Relaxed structures: TiMoTe4

In TiMoTe4, one Mo atom in 4 was replaced by V, In or Sb. All runs used one cell of 24 atoms, in which the atoms and the lattice relaxed.

In substituting for Mo in TiMoTe4 (P-6m2), 1 in 4, relaxed in rev-vdW-DF2 (VASP):
{"group": "P-6m2", "cell": {"a": 7.426, "c": 13.579}, "sites": [["In", "1b", 0, 0, 0.5], ["Mo", "3k", 0.5051, 0.0103, 0.5], ["Te", "2g", 0, 0, 0.1309], ["Te", "2h", "1/3", "2/3", 0.3749], ["Te", "6n", 0.0008, 0.5004, 0.1308], ["Te", "6n", 0.3586, 0.1793, 0.3637], ["Ti", "1c", "1/3", "2/3", 0], ["Ti", "3j", 0.3335, 0.1667, 0]]}

Sb substituting for Mo in TiMoTe4 (P-6m2), 1 in 4, relaxed in rev-vdW-DF2 (VASP):
{"group": "P-6m2", "cell": {"a": 7.459, "c": 13.543}, "sites": [["Mo", "3k", 0.5052, 0.0105, 0.5], ["Sb", "1b", 0, 0, 0.5], ["Te", "2g", 0, 0, 0.1307], ["Te", "2h", "1/3", "2/3", 0.3751], ["Te", "6n", 0.0007, 0.5003, 0.1307], ["Te", "6n", 0.3597, 0.1798, 0.364], ["Ti", "1c", "1/3", "2/3", 0], ["Ti", "3j", 0.3336, 0.1668, 0]]}
